Relaxed structures: SrP2

In SrP2, one P atom in 24 (site 2 of 3) was replaced by As, Sb or Te. All runs used one cell of 36 atoms, in which the atoms and the lattice relaxed.

SrP2 (P21/c), relaxed in r2SCAN:
{"group": "P2_1/c", "cell": {"a": 6.152, "b": 11.948, "c": 7.499, "beta": 126.8}, "sites": [["P", "4e", 0.161, 0.6932, 0.3327], ["P", "4e", 0.2911, 0.6318, 0.9345], ["P", "4e", 0.4309, 0.6017, 0.283], ["Sr", "2a", 0, 0, 0], ["Sr", "4e", 0.2908, 0.1668, 0.6869]]}

SrP2 (P21/c), relaxed in r2SCAN+D3(BJ):
{"group": "P2_1/c", "cell": {"a": 6.1, "b": 11.822, "c": 7.441, "beta": 126.7}, "sites": [["P", "4e", 0.1602, 0.6949, 0.3335], ["P", "4e", 0.296, 0.6293, 0.938], ["P", "4e", 0.4315, 0.6002, 0.2872], ["Sr", "2a", 0, 0, 0], ["Sr", "4e", 0.2892, 0.1669, 0.6853]]}

As substituting for P (site 2 of 3) in SrP2 (P21/c), 1 in 24, relaxed in r2SCAN:
36
Lattice="4.4975 -0.0084 -6.0265 7.8236 0.0086 6 -6.1607 -11.9583 -0.0036" pbc="T T T"
P 4 -3.671 -4.033
P 4.333 -1.578 -3.421
Sr 2.244 -5.979 -3.027
P 0.155 -10.383 -2.624
P 0.492 -8.289 -2.012
Sr -2.96 -9.964 -1.89
Sr 3.192 -9.963 -1.904
P -1.39 -7.196 -1.697
P 4.772 -7.203 -1.747
P 3.645 -1.218 -1.322
P 9.786 -1.207 -1.325
Sr -0.909 -3.973 -1.128
Sr 5.209 -3.986 -1.148
P 1.762 -2.306 -1.015
P 7.897 -2.269 -1.029
As 8.303 -4.484 -0.407
P 2.105 -4.399 -0.399
Sr -0.004 -11.945 -0.006
P 4.067 -7.571 0.34
P -2.09 -7.564 0.398
P -1.756 -9.656 1.003
P 4.416 -9.655 0.98
Sr 0.944 -7.974 1.108
Sr 7.109 -7.982 1.089
P -3.644 -10.739 1.307
P 2.531 -10.741 1.296
P 1.387 -4.757 1.694
P 7.475 -4.801 1.784
Sr 2.954 -1.985 1.88
Sr 9.117 -2.006 1.855
P 5.637 -3.632 1.99
P 6.003 -1.555 2.61
Sr 3.944 -5.992 2.906
P 1.83 -10.359 3.388
P 2.174 -8.262 3.986
Sr 7.823 0.006 5.992

As substituting for P (site 2 of 3) in SrP2 (P21/c), 1 in 24, relaxed in PBEsol:
36
Lattice="4.4136 -0.0106 -5.9347 7.7222 0.0127 5.9419 -6.0699 -11.7227 -0.0263" pbc="T T T"
P 3.916 -3.533 -3.95
P 4.305 -1.467 -3.299
Sr 2.206 -5.846 -2.999
P 0.099 -10.232 -2.648
P 0.49 -8.154 -2.017
Sr -2.935 -9.737 -1.897
Sr 3.122 -9.739 -1.897
P 4.717 -7.005 -1.791
P -1.354 -6.997 -1.748
P 3.551 -1.139 -1.214
P 9.593 -1.136 -1.197
Sr -0.887 -3.873 -1.088
Sr 5.14 -3.888 -1.1
P 1.724 -2.319 -0.977
P 7.762 -2.3 -0.973
As 8.225 -4.495 -0.318
P 2.116 -4.389 -0.328
Sr 6.074 -0.003 0.001
P -2.099 -7.365 0.336
P 3.96 -7.368 0.28
P 4.365 -9.431 0.947
P -1.709 -9.441 0.955
Sr 6.99 -7.852 1.063
Sr 0.918 -7.844 1.07
P -3.564 -10.58 1.205
P 2.52 -10.582 1.217
P 1.327 -4.717 1.75
P 7.317 -4.77 1.86
Sr 2.924 -1.965 1.887
Sr 8.993 -1.986 1.879
P 5.558 -3.485 1.989
P 5.972 -1.438 2.662
Sr 3.908 -5.849 2.84
P 1.77 -10.195 3.296
P 2.172 -8.114 3.903
Sr 7.725 -0.003 5.923

As substituting for P (site 2 of 3) in SrP2 (P21/c), 1 in 24, relaxed in r2SCAN+D3(BJ):
36
Lattice="4.4578 -0.0088 -5.9861 7.7621 0.0089 5.9655 -6.11 -11.8314 -0.0073" pbc="T T T"
P 3.957 -3.607 -4.002
P 4.311 -1.529 -3.374
Sr 2.225 -5.912 -3.009
P 0.137 -10.3 -2.628
P 0.495 -8.218 -2.004
Sr -2.94 -9.856 -1.887
Sr 3.161 -9.855 -1.899
P 4.745 -7.108 -1.76
P -1.367 -7.102 -1.708
P 3.599 -1.187 -1.286
P 9.688 -1.179 -1.284
Sr -0.9 -3.931 -1.111
Sr 5.17 -3.944 -1.13
P 1.74 -2.305 -1.005
P 7.822 -2.273 -1.016
As 8.249 -4.474 -0.381
P 2.102 -4.384 -0.374
Sr -0.001 -11.822 -0.009
P 4.019 -7.463 0.316
P -2.086 -7.459 0.378
P -1.731 -9.54 0.992
P 4.389 -9.533 0.971
Sr 0.934 -7.891 1.093
Sr 7.048 -7.9 1.075
P -3.602 -10.643 1.272
P 2.526 -10.645 1.266
P 1.359 -4.725 1.708
P 7.396 -4.769 1.799
Sr 2.933 -1.964 1.878
Sr 9.045 -1.986 1.856
P 5.587 -3.565 1.98
P 5.972 -1.503 2.621
Sr 3.918 -5.922 2.88
P 1.803 -10.273 3.348
P 2.169 -8.188 3.955
Sr 7.761 0.003 5.955

Sb substituting for P (site 2 of 3) in SrP2 (P21/c), 1 in 24, relaxed in r2SCAN:
36
Lattice="4.525 -0.0285 -6.0632 7.8399 0.0341 6.013 -6.1878 -11.9889 -0.0354" pbc="T T T"
P 4.027 -3.673 -4.084
P 4.352 -1.581 -3.46
Sr 2.249 -5.995 -3.083
P 0.149 -10.41 -2.661
P 0.471 -8.306 -2.051
Sr 3.192 -9.995 -1.96
Sr -2.965 -9.979 -1.926
P 4.775 -7.242 -1.842
P -1.411 -7.216 -1.701
P 3.676 -1.213 -1.355
P 9.834 -1.203 -1.342
Sr 5.193 -3.982 -1.201
Sr -0.835 -3.955 -1.139
P 1.803 -2.305 -1.025
P 7.918 -2.216 -1.04
Sb 8.387 -4.64 -0.407
P 2.136 -4.406 -0.407
Sr -0.016 -11.963 -0.034
P 4.078 -7.619 0.237
P -2.102 -7.614 0.4
P 4.424 -9.691 0.928
P -1.786 -9.713 0.984
Sr 7.128 -8.018 1.031
Sr 0.931 -7.993 1.072
P -3.691 -10.764 1.303
P 2.527 -10.754 1.271
P 1.387 -4.755 1.683
P 7.392 -4.871 1.929
Sr 2.945 -1.974 1.902
Sr 9.149 -1.972 1.855
P 5.625 -3.574 1.976
P 6.019 -1.523 2.627
Sr 4.01 -6.018 2.727
P 1.843 -10.336 3.365
P 2.184 -8.228 3.939
Sr 7.848 0.031 5.985

Sb substituting for P (site 2 of 3) in SrP2 (P21/c), 1 in 24, relaxed in PBEsol:
36
Lattice="4.4438 -0.0302 -5.9706 7.726 0.0427 5.941 -6.097 -11.7534 -0.0543" pbc="T T T"
P 3.944 -3.501 -4.01
P 4.333 -1.443 -3.333
Sr 2.219 -5.837 -3.072
P 0.088 -10.235 -2.675
P 0.46 -8.139 -2.06
Sr 3.109 -9.758 -1.952
Sr -2.947 -9.743 -1.924
P 4.714 -7.032 -1.88
P -1.4 -7.006 -1.736
Sr 5.131 -3.878 -1.165
P 3.574 -1.128 -1.242
P 9.612 -1.138 -1.215
Sr -0.816 -3.864 -1.091
P 1.776 -2.342 -1.002
P 7.772 -2.281 -0.998
Sb 8.306 -4.688 -0.331
P 2.148 -4.414 -0.328
Sr 6.099 -0.008 -0.013
P 3.96 -7.439 0.176
P -2.111 -7.433 0.358
P -1.739 -9.524 0.934
P 4.373 -9.494 0.881
Sr 0.896 -7.866 1.036
Sr 6.987 -7.894 0.999
P -3.625 -10.605 1.213
P 2.501 -10.59 1.198
P 1.302 -4.714 1.742
P 5.572 -3.399 1.939
Sr 2.917 -1.948 1.901
Sr 9.018 -1.947 1.859
P 7.2 -4.86 1.988
Sr 3.971 -5.831 2.62
P 5.997 -1.391 2.686
P 1.772 -10.137 3.274
P 2.188 -8.039 3.845
Sr 7.744 0 5.875

Sb substituting for P (site 2 of 3) in SrP2 (P21/c), 1 in 24, relaxed in r2SCAN+D3(BJ):
36
Lattice="4.4873 -0.0287 -6.0234 7.7754 0.0342 5.974 -6.1366 -11.8595 -0.0363" pbc="T T T"
P 3.985 -3.604 -4.054
P 4.332 -1.527 -3.413
Sr 2.231 -5.923 -3.065
P 0.13 -10.323 -2.664
Sr 3.16 -9.882 -1.953
P 0.472 -8.23 -2.043
Sr -2.947 -9.867 -1.918
P 4.749 -7.141 -1.856
P -1.392 -7.118 -1.703
P 3.631 -1.18 -1.318
P 9.729 -1.179 -1.302
Sr 5.159 -3.938 -1.187
Sr -0.826 -3.915 -1.119
P 1.784 -2.307 -1.02
P 7.84 -2.229 -1.034
Sb 8.332 -4.639 -0.388
P 2.133 -4.393 -0.38
Sr -0.008 -11.841 -0.039
P 4.026 -7.516 0.209
P -2.096 -7.514 0.39
P 4.398 -9.572 0.917
P -1.76 -9.602 0.976
Sr 7.062 -7.939 1.015
Sr 0.92 -7.91 1.058
P 2.521 -10.657 1.245
P -3.652 -10.667 1.27
P 1.354 -4.722 1.698
Sr 9.075 -1.956 1.849
P 7.308 -4.84 1.935
Sr 2.925 -1.951 1.895
P 5.584 -3.498 1.955
P 5.99 -1.466 2.64
Sr 3.987 -5.936 2.689
P 1.814 -10.238 3.327
P 2.182 -8.141 3.907
Sr 7.782 0.022 5.939

Te substituting for P (site 2 of 3) in SrP2 (P21/c), 1 in 24, relaxed in r2SCAN:
36
Lattice="4.5707 0.0126 -6.1197 7.8036 0.0485 5.9822 -6.2453 -12.0361 0.0495" pbc="T T T"
P 4.053 -3.673 -4.126
P 4.388 -1.573 -3.526
Sr 2.181 -5.959 -3.089
P 0.113 -10.403 -2.619
P 0.417 -8.291 -2.007
Sr 3.144 -9.936 -1.931
Sr -2.999 -9.974 -1.849
P 4.745 -7.21 -1.822
P -1.47 -7.214 -1.621
P 9.876 -1.078 -1.527
P 3.695 -1.196 -1.419
Sr 5.215 -3.976 -1.248
P 7.995 -2.074 -1.222
Sr -0.848 -3.893 -1.133
P 1.823 -2.306 -1.097
Te 8.44 -4.495 -0.466
P 2.138 -4.396 -0.415
Sr -6.203 -12.027 0.012
Sr -0.072 -11.96 0.012
P 4.015 -7.634 0.25
P -2.168 -7.666 0.489
P 4.369 -9.706 0.948
Sr 7.057 -8.06 1.022
P -1.847 -9.761 1.09
Sr 0.87 -7.977 1.111
P 2.465 -10.752 1.306
P -3.739 -10.833 1.41
P 1.389 -4.747 1.678
Sr 9.172 -1.899 1.744
Sr 2.986 -2.002 1.829
P 5.612 -3.608 1.889
P 7.07 -5.164 2.17
P 6.115 -1.587 2.548
Sr 3.993 -6.017 2.75
P 1.791 -10.341 3.407
P 2.11 -8.227 3.984

Te substituting for P (site 2 of 3) in SrP2 (P21/c), 1 in 24, relaxed in PBEsol:
36
Lattice="4.4766 0.0023 -6.0024 7.7054 0.0517 5.9143 -6.1428 -11.7816 0.0092" pbc="T T T"
P 3.97 -3.477 -4.022
P 4.383 -1.418 -3.36
Sr 2.186 -5.795 -3.076
P 0.06 -10.201 -2.643
P 0.415 -8.101 -2.035
Sr -2.974 -9.725 -1.86
Sr 3.072 -9.702 -1.923
P 4.697 -6.997 -1.859
P -1.455 -6.966 -1.736
P 9.643 -1.05 -1.377
P 3.582 -1.098 -1.276
Sr 5.159 -3.851 -1.185
Sr -0.831 -3.805 -1.073
P 1.788 -2.334 -1.064
P 7.821 -2.169 -1.12
Te 8.362 -4.583 -0.328
P 2.156 -4.393 -0.338
Sr 0.047 -0.024 -0.068
Sr -0.054 -11.731 -0.017
P 3.915 -7.429 0.197
P -2.177 -7.441 0.388
P 4.336 -9.482 0.905
P -1.781 -9.516 1.025
Sr 6.949 -7.917 0.983
Sr 0.84 -7.845 1.055
P 2.46 -10.575 1.193
P -3.634 -10.656 1.293
P 1.296 -4.703 1.732
Sr 2.963 -1.988 1.844
Sr 9.059 -1.864 1.776
P 5.574 -3.522 1.913
P 6.992 -5.137 2.237
P 6.072 -1.509 2.611
Sr 3.895 -5.863 2.679
P 1.722 -10.176 3.276
P 2.109 -8.083 3.876

Te substituting for P (site 2 of 3) in SrP2 (P21/c), 1 in 24, relaxed in r2SCAN+D3(BJ):
36
Lattice="4.5268 0.0028 -6.0812 7.738 0.044 5.9517 -6.1769 -11.8824 0.0364" pbc="T T T"
P 4.008 -3.605 -4.094
P 4.36 -1.519 -3.479
Sr 2.18 -5.889 -3.068
P 0.102 -10.304 -2.632
P 0.426 -8.205 -2.006
Sr -2.967 -9.843 -1.852
Sr 3.12 -9.819 -1.93
P 4.731 -7.106 -1.846
P -1.438 -7.09 -1.645
P 9.75 -1.077 -1.468
P 3.643 -1.161 -1.381
Sr 5.185 -3.921 -1.235
P 7.888 -2.111 -1.2
Sr -0.831 -3.854 -1.109
P 1.802 -2.308 -1.089
Te 8.387 -4.518 -0.462
P 2.142 -4.381 -0.384
Sr -0.058 -11.818 0.006
Sr 0.035 -0.003 -0.046
P 3.977 -7.52 0.214
P -2.15 -7.537 0.462
P 4.356 -9.574 0.936
Sr 7.01 -7.964 1
P -1.81 -9.619 1.075
Sr 0.869 -7.889 1.091
P 2.473 -10.648 1.27
P -3.684 -10.712 1.369
P 1.356 -4.711 1.696
Sr 9.08 -1.917 1.745
Sr 2.96 -1.979 1.827
P 5.59 -3.532 1.876
P 7.035 -5.097 2.167
P 6.067 -1.524 2.578
Sr 3.967 -5.935 2.7
P 1.77 -10.238 3.359
P 2.12 -8.137 3.944
